Relaxed structures: AgHS

In AgHS, every S atom was replaced by Se or Te. Each began in the structure of AgHS, and the atoms and the lattice relaxed within its symmetry.

AgHS (Aem2), relaxed in PBEsol+D3(BJ) (GPAW) (doubtful: it relaxed to a cell whose proportions differ from the given one's by over 8%):
{"group": "Aem2", "cell": {"a": 4.466, "b": 7.444, "c": 5.912}, "sites": [["Ag", "4a", 0, 0, 0.4888], ["H", "4c", 0.4358, 0.25, 0.1919], ["S", "4c", 0.312, 0.25, 0.9744]]}

AgHS (Aem2), relaxed in HSE06+D3(BJ) (our DFT code) (doubtful: it relaxed to a cell whose proportions differ from the given one's by over 8%):
{"group": "Aem2", "cell": {"a": 4.447, "b": 7.592, "c": 6.304}, "sites": [["Ag", "4a", 0, 0, 0.4895], ["H", "4c", 0.4144, 0.25, 0.1845], ["S", "4c", 0.3152, 0.25, 0.9812]]}

AgHS (Aem2), relaxed in LDA (CP2K):
{"group": "Aem2", "cell": {"a": 4.715, "b": 7.33, "c": 5.798}, "sites": [["Ag", "4a", 0, 0, 0.497], ["H", "4c", 0.4365, 0.25, 0.1871], ["S", "4c", 0.3046, 0.25, 0.9709]]}

AgHSe (Aem2), relaxed in rVV10 (VASP):
{"group": "Aem2", "cell": {"a": 6.692, "b": 6.082, "c": 6.125}, "sites": [["Ag", "4a", 0, 0, 0.4826], ["H", "4c", 0.3518, 0.25, 0.206], ["Se", "4c", 0.307, 0.25, 0.9665]]}

AgHSe (Aem2), relaxed in PBEsol+D3(BJ) (GPAW):
{"group": "Aem2", "cell": {"a": 6.448, "b": 5.745, "c": 5.783}, "sites": [["Ag", "4a", 0, 0, 0.4804], ["H", "4c", 0.3684, 0.25, 0.2132], ["Se", "4c", 0.3135, 0.25, 0.9615]]}

AgHSe (Aem2), relaxed in HSE06+D3(BJ) (our DFT code) (doubtful: it relaxed to a cell whose proportions differ from the given one's by over 8%):
{"group": "Aem2", "cell": {"a": 6.358, "b": 6.109, "c": 6.062}, "sites": [["Ag", "4a", 0, 0, 0.0157], ["H", "4c", 0.3605, 0.25, 0.2963], ["Se", "4c", 0.309, 0.25, 0.5328]]}

AgHSe (Aem2), relaxed in LDA (CP2K):
{"group": "Aem2", "cell": {"a": 6.579, "b": 5.812, "c": 5.804}, "sites": [["Ag", "4a", 0, 0, 0.0242], ["H", "4c", 0.3513, 0.25, 0.2843], ["Se", "4c", 0.3069, 0.25, 0.5364]]}
